Monoclinic Cd4ZnSeS4 from first principles

This crystal was derived from Cd4ZnS5 (Cm; itself made from CdS by substitution) by replacing 20% of the S by Se in an ordered pattern.

GPAW relaxed the cell in PBEsol, with GPAW's PBE PAW data sets, plane waves to 550 eV, Gaussian smearing of 0.02 eV. That geometry also served for the hybrid HSE06@PBE (GPAW). A copy was also relaxed with the machine-learned potential PET-OMAD-S.

Computing times, on virtual CPUs of a shared server
Method | k-points | One run
PBEsol (GPAW) | 6×6×6 | 2.9 min on 8 CPUs
MS2 (VASP) | 6×6×6 | not given
HSE06@PBE (GPAW) | 4×4×4 | 21 min on 8 CPUs
PET-OMAD-S | n/a | under 1 s on 1 CPU
One run is the wall time to compute the 10-atom cell from scratch, at fixed geometry with those k-points, plus any analysis of its bands, orbitals and charges, which differs between methods.

The formation energy's elemental references include the S8 molecule.

Property | Method and value
Band gap (eV) | PBEsol gives 0.92, HSE06@PBE gives 1.94
Formation energy (eV/atom) | PBEsol gives −0.649, PET-OMAD-S gives −0.645
Volume per atom (Å³) | PBEsol gives 24.03, PET-OMAD-S gives 24.12
Bulk modulus (GPa) | PET-OMAD-S gives 60
Harmonic-mean electron mass (m_e) | PBEsol gives 0.107
Harmonic-mean hole mass (m_e) | PBEsol gives 0.27

In PBEsol the gap is direct; the valence edge is mainly S p and Se p; the conduction edge is mainly S s and Cd s.

At 0 K, PET-OMAD-S finds no imaginary vibration in a supercell of 80 atoms. Its PBEsol energy of mixing from Cd4ZnS5 and Cd4ZnSe5 in the Cm structure is +3 meV/atom.

The crystal is monoclinic, Cm (No. 8), with a = 13.526 Å, b = 4.067 Å, c = 10.026 Å, β = 119.4°. Its sites are Se 2a (0.8021, 0, 0.4451); S 2a (0.3888, 0, 0.8506), 2a (0.0004, 0, 0.2522), 2a (0.6150, 0, 0.6726), 2a (0.1923, 0, 0.0257); Zn 2a (0.2009, 0, 0.7991); Cd 2a (0.9966, 0, 0.9990), 2a (0.5975, 0, 0.4104), 2a (0.7946, 0, 0.1795), 2a (0.4116, 0, 0.6158). Zn has 4 S at 2.33 to 2.38 Å.